Relaxed structures: GeSi2O6

Hydrostatic pressure was applied to GeSi2O6. The atoms and the lattice relaxed at each pressure.

GeSi2O6 (C222), at 3 GPa, relaxed in PBEsol (GPAW):
{"group": "C222", "cell": {"a": 5.134, "b": 8.951, "c": 5.674}, "sites": [["Ge", "2b", 0, 0.5, 0], ["O", "4h", 0, 0.2168, 0.5], ["O", "8l", 0.2159, 0.3982, 0.1738], ["Si", "4k", 0.25, 0.25, 0.3357]]}

GeSi2O6 (C222), at 6 GPa, relaxed in PBEsol (GPAW):
{"group": "C222", "cell": {"a": 5.098, "b": 8.796, "c": 5.668}, "sites": [["Ge", "2b", 0, 0.5, 0], ["O", "4h", 0, 0.2161, 0.5], ["O", "8l", 0.2208, 0.4005, 0.1745], ["Si", "4k", 0.25, 0.25, 0.3359]]}

GeSi2O6 (C222), at 9 GPa, relaxed in PBEsol (GPAW) (doubtful):
{"group": "C222", "cell": {"a": 5.064, "b": 8.59, "c": 5.69}, "sites": [["Ge", "2b", 0, 0.5, 0], ["O", "4h", 0, 0.2154, 0.5], ["O", "8l", 0.2258, 0.4037, 0.176], ["Si", "4k", 0.25, 0.25, 0.3367]]}
